Cubic NaLiTe from first principles

The starting structure is a calculated one from the Open Quantum Materials Database.

How was it computed?
The geometry is from r2SCAN (VASP, 520 eV cutoff) under symmetry constraints. Values from PBEsol (Quantum ESPRESSO) follow a separate relaxation.

Computing times, on virtual CPUs of a shared Intel Xeon server
Method | k-points | One run
r2SCAN (VASP) | 8×8×8 | not given
PBEsol (Quantum ESPRESSO) | 8×8×8 | 44 s on 1 CPU
rSCAN (GPAW) | 8×8×8 | not given
HSE06 (VASP) | 4×4×4 | not given
HSE12s (VASP) | 4×4×4 | not given
HSE06+BSE (VASP) | 8×8×8 | not given
One run is the wall time to compute the 3-atom cell from scratch, at fixed geometry with those k-points, plus any analysis of its bands, orbitals and charges, which differs between methods. The time of a method with +BSE in its name includes its semilocal bands and screening, but not the run whose gap it borrows.

Spin-orbit coupling is left out of the gap, though the crystal holds Te. A mobility here is the drift mobility that phonons alone allow, with no impurities, defects or alloy disorder; a Hall mobility can be 0.6 to 2 times that. It is from the Boltzmann equation at the r2SCAN geometry, with bands fitted to a separate HSE06 run and spin–orbit coupling added. The phonons and couplings are PBEsol's, as the program for them takes no meta-GGA. The phonons are adjusted to match the speeds of sound and zone-centre vibrations of r2SCAN (VASP), and PBEsol's permittivity is lowered by a rule tuned to measured ones. In tests with r2SCAN the mobility was 0.7 to 1.2 times the highest measured one for the purest crystals (Si, Ge, GaAs and InP). Across 33 crystals this ratio was typically 1.3, as it was with PBEsol, and between 0.8 and 5 in four cases out of five. A change of under about 10% can be numerical.

What does the calculation predict?
Band gap (eV): r2SCAN gives 3.15, PBEsol gives 2.43
Formation energy (eV/atom): r2SCAN gives −1.130, PBEsol gives −0.910
Volume per atom (Å³): r2SCAN gives 27.82, PBEsol gives 27.44
Electron mobility at 300 K (mean over directions), in cm²/(V s): r2SCAN gives 103

In r2SCAN the gap is direct; the valence edge is mainly Te p; the conduction edge is mainly Te s and Na s. AK13 in the program VASP disagrees on the band gap, giving 5.09 eV. Excitons were added by the Bethe-Salpeter equation (HSE06+BSE, in VASP), on r2SCAN bands moved rigidly to the gap of HSE06. The equation's k-mesh and limited bands can put its refractive index 5% off, or 10% near the absorption edge. HSE06's gap is often 1 to 3 eV too narrow in a wide-gap crystal, and about 1 eV in a thin film, which puts the excitons too low by as much, and an index up to 15% too high. In HSE06+BSE, the mean refractive index at 589 nm is 2.61.

What has been measured?
A sample of this composition has been made, with a cell that fits Pnma (Hitzbleck et al., 1989).

What is known of its stability?
At 0 K, r2SCAN finds no imaginary vibration at the zone centre.

Where are the atoms?
The crystal is cubic (F-43m). Its primitive cell in POSCAR format:
NaLiTe
1.0
0 3.4684 3.4684
3.4684 0 3.4684
3.4684 3.4684 0
Li Na Te
1 1 1
Direct
0.5 0.5 0.5
0 0 0
0.75 0.75 0.75